Relaxed structures: BaSr2O3

The Sr and Ba atoms of BaSr2O3 were arranged in different patterns on the sites that they share. All patterns used one cell of 12 atoms with 6 of these sites, and the atoms and the lattice relaxed.

BaSr2O3 (P-3m1), P-3m1 order with 33% unlike pairs, relaxed in PBEsol (VASP):
{"group": "P-3m1", "cell": {"a": 3.707, "c": 9.131}, "sites": [["Ba", "1a", 0, 0, 0], ["O", "1b", 0, 0, 0.5], ["O", "2d", "1/3", "2/3", 0.18], ["Sr", "2d", "1/3", "2/3", 0.66]]}

BaSr2O3 (P-3m1), P3m1 order with 33% unlike pairs, relaxed in PBEsol (VASP):
{"group": "P-3m1", "cell": {"a": 3.707, "c": 9.132}, "sites": [["Ba", "1b", 0, 0, 0.5], ["O", "1a", 0, 0, 0], ["O", "2d", "1/3", "2/3", 0.68], ["Sr", "2d", "1/3", "2/3", 0.16]]}

BaSr2O3 (P-3m1), P3m1 order with 17% unlike pairs, relaxed in PBEsol (VASP):
{"group": "P-3m1", "cell": {"a": 3.707, "c": 18.267}, "sites": [["Ba", "2d", "1/3", "2/3", 0.5901], ["O", "1a", 0, 0, 0], ["O", "1b", 0, 0, 0.5], ["O", "2d", "1/3", "2/3", 0.3199], ["O", "2d", "1/3", "2/3", 0.8401], ["Sr", "2c", 0, 0, 0.2399], ["Sr", "2d", "1/3", "2/3", 0.0799]]}

BaSr2O3 (P-3m1), P-3m1 order with 17% unlike pairs, relaxed in PBEsol (VASP):
{"group": "P-3m1", "cell": {"a": 3.707, "c": 18.267}, "sites": [["Ba", "2d", "1/3", "2/3", 0.5901], ["O", "1a", 0, 0, 0], ["O", "1b", 0, 0, 0.5], ["O", "2d", "1/3", "2/3", 0.3199], ["O", "2d", "1/3", "2/3", 0.8401], ["Sr", "2c", 0, 0, 0.2399], ["Sr", "2d", "1/3", "2/3", 0.0799]]}
